KNaGa2Si2 (P4mm)

This crystal was built from KNaAl2Si2 (P4mm) by replacing Al by Ga.

The geometry is from r2SCAN (our DFT code, 500 eV cutoff) under symmetry constraints. Values from PBEsol (our DFT code), the machine-learned potential PET-OMat-S and LDA (GPAW) follow a separate relaxation.

Computing times, on virtual CPUs of a shared AMD EPYC server
Method | k-points | One run
r2SCAN (our DFT code) | 9×9×5 | 44 s on 1 CPU
r2SCAN (VASP) | 9×9×5 | not given
PBEsol (our DFT code) | 9×9×5 | 34 s on 1 CPU
LDA (GPAW) | 9×9×5 | not given
LAK (VASP) | 9×9×5 | not given
HSEsol (VASP) | 5×5×3 | not given
HSE06 (VASP) | 8×8×6 | not given
PET-OMat-S | n/a | under 1 s on 1 CPU
One run is the wall time to compute the 6-atom cell from scratch, at fixed geometry with those k-points, plus any analysis of its bands, orbitals and charges, which differs between methods. HSE06 (VASP) takes its exact exchange from every second k-point along each axis.

The density of states is a broadened average over interpolated bands, and can be 20% or more from the value at the Fermi level itself.

The crystal is tetragonal (P4mm). Its primitive cell in extended XYZ format, in Å:
6
Lattice="4.1806 0 0 0 4.1806 0 0 0 8.031" pbc="T T T"
Na 2.09 2.09 2.533
Ga 2.09 0 5.031
Ga 0 2.09 5.031
Si 0 0 3.488
Si 2.09 2.09 6.526
K 0 0 7.979

Formation energy (eV/atom): r2SCAN gives −0.068, PBEsol gives −0.048, PET-OMat-S gives −0.027, LDA gives −0.061
Volume per atom (Å³): r2SCAN gives 23.39, PBEsol gives 22.91, PET-OMat-S gives 24.14, LDA gives 21.95
Bulk modulus (GPa): PET-OMat-S gives 27
Density of states at E_F (states/eV per atom): r2SCAN gives 0.12, PBEsol gives 0.14, LDA gives 0.14

It has no band gap in r2SCAN, and the states at the Fermi level are mainly Si p and Ga p. It has none in HSE06 either. With 13×13×7 k-points in place of 9×9×5, r2SCAN gives a density of states at E_F of 0.18 states/eV per atom. TM in the program VASP has no result, as its relaxation didn't settle in 14 steps.

At 0 K, PET-OMat-S finds no imaginary vibration in a supercell of 24 atoms.